Computed properties of Li2ScAg2 (C2/m)

The starting structure is that of ScAg4 (I4/m), with half of the Ag replaced by Li in one ordered arrangement.

The geometry is from PBEsol (GPAW, 500 eV cutoff) under symmetry constraints. Values from the machine-learned potential PET-OMAD-S follow a separate relaxation.

Computing times, on virtual CPUs of a shared server
Method | k-points | One run
PBEsol (GPAW) | 11×11×9 | 5.6 min on 6 CPUs
PET-OMAD-S | n/a | under 1 s on 1 CPU
One run is the wall time to compute the 5-atom cell from scratch, at fixed geometry with those k-points, plus any analysis of its bands, orbitals and charges, which differs between methods.

The density of states is a broadened average over interpolated bands, and can be 20% or more from the value at the Fermi level itself.

Method | Formation energy (eV/atom) | Volume per atom (Å³) | Bulk modulus (GPa) | Density of states at E_F (states/eV per atom)
PBEsol | −0.157 | 16.70 | n/a | 0.45
PET-OMAD-S | −0.141 | 16.81 | 54 | n/a

It has no band gap in PBEsol, and the states at the Fermi level are mainly Sc d and Ag p.

At 0 K, PET-OMAD-S finds no imaginary vibration in a supercell of 40 atoms.

The crystal is monoclinic (C2/m). Its primitive cell in extended XYZ format, in Å:
5
Lattice="4.5199 -2.0429 -0.0749 4.5199 2.0429 -0.0749 -4.5958 0 4.5974" pbc="T T T"
Li -1.099 0 2.731
Li 5.543 0 1.716
Sc 0 0 0
Ag 2.764 0 0.895
Ag 1.68 0 3.553